Relaxed structures: ZnGeN2

Biaxial strain was applied to ZnGeN2 in the (10-10) plane. Positive strain is tensile. Indices refer to the conventional cell of the ordered crystal (R-3m). The atoms and the rest of the lattice relaxed, so that the only stress is the imposed one.

ZnGeN2 (R-3m), -1% biaxial strain in the (10-10) plane, relaxed in r2SCAN (VASP):
{"group": "C2/m", "cell": {"a": 5.15, "b": 2.928, "c": 5.278, "beta": 109.34}, "sites": [["Ge", "2d", 0, 0.5, 0.5], ["N", "4i", 0.2399, 0, 0.7197], ["Zn", "2a", 0, 0, 0]]}

ZnGeN2 (R-3m), -1% biaxial strain in the (10-10) plane, relaxed in PBEsol (Quantum ESPRESSO):
{"group": "C2/m", "cell": {"a": 5.146, "b": 2.925, "c": 5.266, "beta": 109.39}, "sites": [["Ge", "2d", 0, 0.5, 0.5], ["N", "4i", 0.2407, 0, 0.721], ["Zn", "2a", 0, 0, 0]]}

ZnGeN2 (R-3m), +1% biaxial strain in the (10-10) plane, relaxed in r2SCAN (VASP):
{"group": "C2/m", "cell": {"a": 5.095, "b": 2.987, "c": 5.34, "beta": 107.93}, "sites": [["Ge", "2d", 0, 0.5, 0.5], ["N", "4i", 0.2375, 0, 0.7176], ["Zn", "2a", 0, 0, 0]]}

ZnGeN2 (R-3m), +2% biaxial strain in the (10-10) plane, relaxed in r2SCAN (VASP):
{"group": "C2/m", "cell": {"a": 5.071, "b": 3.017, "c": 5.357, "beta": 106.99}, "sites": [["Ge", "2d", 0, 0.5, 0.5], ["N", "4i", 0.2344, 0, 0.7166], ["Zn", "2a", 0, 0, 0]]}

ZnGeN2 (R-3m), +2% biaxial strain in the (10-10) plane, relaxed in PBEsol (Quantum ESPRESSO):
{"group": "C2/m", "cell": {"a": 5.084, "b": 3.013, "c": 5.253, "beta": 103.69}, "sites": [["Ge", "2d", 0, 0.5, 0.5], ["N", "4i", 0.2137, 0, 0.7158], ["Zn", "2a", 0, 0, 0]]}

ZnGeN2 (R-3m), +2% biaxial strain in the (10-10) plane, other dimensions held, relaxed in r2SCAN (VASP):
{"group": "C2/m", "cell": {"a": 5.122, "b": 3.017, "c": 5.408, "beta": 108.41}, "sites": [["Ge", "2d", 0, 0.5, 0.5], ["N", "4i", 0.2406, 0, 0.7164], ["Zn", "2a", 0, 0, 0]]}

ZnGeN2 (R-3m), +2% biaxial strain in the (10-10) plane, other dimensions held, relaxed in PBEsol (Quantum ESPRESSO):
{"group": "C2/m", "cell": {"a": 5.117, "b": 3.013, "c": 5.395, "beta": 108.43}, "sites": [["Ge", "2d", 0, 0.5, 0.5], ["N", "4i", 0.2409, 0, 0.7177], ["Zn", "2a", 0, 0, 0]]}
